Relaxed structures: BeHgS2

Biaxial strain was applied to BeHgS2 in the (001) plane. Positive strain is tensile. Indices refer to the conventional cell of the ordered crystal (Cm). The atoms and the rest of the lattice relaxed, so that the only stress is the imposed one.

BeHgS2 (Cm), -0.75% biaxial strain in the (001) plane, relaxed in r2SCAN:
{"group": "Cm", "cell": {"a": 12.338, "b": 3.677, "c": 6.818, "beta": 97.8}, "sites": [["Be", "2a", 0.0027, 0, 0.0126], ["Be", "2a", 0.2423, 0.5, 0.2427], ["Hg", "2a", 0.2515, 0, 0.7802], ["Hg", "2a", 0.4906, 0, 0.4935], ["S", "2a", 0.1752, 0, 0.1016], ["S", "2a", 0.1982, 0.5, 0.5265], ["S", "2a", 0.4131, 0.5, 0.2551], ["S", "2a", 0.4616, 0, 0.8539]]}

BeHgS2 (Cm), -0.75% biaxial strain in the (001) plane, relaxed in PBEsol:
{"group": "Cm", "cell": {"a": 12.264, "b": 3.655, "c": 6.742, "beta": 97.82}, "sites": [["Be", "2a", 0.0027, 0, 0.0123], ["Be", "2a", 0.2417, 0.5, 0.2418], ["Hg", "2a", 0.2528, 0, 0.7799], ["Hg", "2a", 0.491, 0, 0.4926], ["S", "2a", 0.1751, 0, 0.1018], ["S", "2a", 0.1976, 0.5, 0.5276], ["S", "2a", 0.4128, 0.5, 0.2559], ["S", "2a", 0.4616, 0, 0.8542]]}

BeHgS2 (Cm), +0.75% biaxial strain in the (001) plane, relaxed in r2SCAN:
{"group": "Cm", "cell": {"a": 12.524, "b": 3.733, "c": 6.742, "beta": 98.45}, "sites": [["Be", "2a", 0.0028, 0, 0.0135], ["Be", "2a", 0.242, 0.5, 0.2423], ["Hg", "2a", 0.2535, 0, 0.7788], ["Hg", "2a", 0.4917, 0, 0.492], ["S", "2a", 0.1748, 0, 0.1009], ["S", "2a", 0.1972, 0.5, 0.5273], ["S", "2a", 0.4123, 0.5, 0.2561], ["S", "2a", 0.4611, 0, 0.8552]]}

BeHgS2 (Cm), +0.75% biaxial strain in the (001) plane, relaxed in PBEsol:
{"group": "Cm", "cell": {"a": 12.45, "b": 3.71, "c": 6.664, "beta": 98.51}, "sites": [["Be", "2a", 0.0027, 0, 0.0134], ["Be", "2a", 0.2416, 0.5, 0.2411], ["Hg", "2a", 0.2547, 0, 0.7783], ["Hg", "2a", 0.4921, 0, 0.4913], ["S", "2a", 0.1748, 0, 0.101], ["S", "2a", 0.1966, 0.5, 0.5282], ["S", "2a", 0.412, 0.5, 0.257], ["S", "2a", 0.4609, 0, 0.8557]]}

BeHgS2 (Cm), +1.5% biaxial strain in the (001) plane, relaxed in r2SCAN:
{"group": "Cm", "cell": {"a": 12.618, "b": 3.761, "c": 6.705, "beta": 98.78}, "sites": [["Be", "2a", 0.0028, 0, 0.014], ["Be", "2a", 0.2418, 0.5, 0.2421], ["Hg", "2a", 0.2546, 0, 0.7781], ["Hg", "2a", 0.4922, 0, 0.4912], ["S", "2a", 0.1746, 0, 0.1005], ["S", "2a", 0.1967, 0.5, 0.5277], ["S", "2a", 0.4119, 0.5, 0.2566], ["S", "2a", 0.4608, 0, 0.8559]]}

BeHgS2 (Cm), +1.5% biaxial strain in the (001) plane, relaxed in PBEsol:
{"group": "Cm", "cell": {"a": 12.543, "b": 3.738, "c": 6.625, "beta": 98.88}, "sites": [["Be", "2a", 0.0028, 0, 0.0139], ["Be", "2a", 0.2414, 0.5, 0.2408], ["Hg", "2a", 0.2555, 0, 0.7776], ["Hg", "2a", 0.4926, 0, 0.4906], ["S", "2a", 0.1746, 0, 0.1006], ["S", "2a", 0.1961, 0.5, 0.5285], ["S", "2a", 0.4117, 0.5, 0.2575], ["S", "2a", 0.4606, 0, 0.8565]]}

BeHgS2 (Cm), +1.5% biaxial strain in the (001) plane, other dimensions held, relaxed in r2SCAN:
{"group": "Cm", "cell": {"a": 12.618, "b": 3.761, "c": 6.782, "beta": 98.23}, "sites": [["Be", "2a", 0.0029, 0, 0.0142], ["Be", "2a", 0.242, 0.5, 0.2425], ["Hg", "2a", 0.2539, 0, 0.7771], ["Hg", "2a", 0.4917, 0, 0.492], ["S", "2a", 0.175, 0, 0.0999], ["S", "2a", 0.1967, 0.5, 0.5272], ["S", "2a", 0.4124, 0.5, 0.2575], ["S", "2a", 0.4607, 0, 0.8557]]}

BeHgS2 (Cm), +1.5% biaxial strain in the (001) plane, other dimensions held, relaxed in PBEsol:
{"group": "Cm", "cell": {"a": 12.542, "b": 3.738, "c": 6.705, "beta": 98.28}, "sites": [["Be", "2a", 0.0028, 0, 0.0141], ["Be", "2a", 0.2416, 0.5, 0.2413], ["Hg", "2a", 0.2549, 0, 0.7764], ["Hg", "2a", 0.4921, 0, 0.4914], ["S", "2a", 0.175, 0, 0.1], ["S", "2a", 0.1961, 0.5, 0.5281], ["S", "2a", 0.4123, 0.5, 0.2585], ["S", "2a", 0.4605, 0, 0.8562]]}
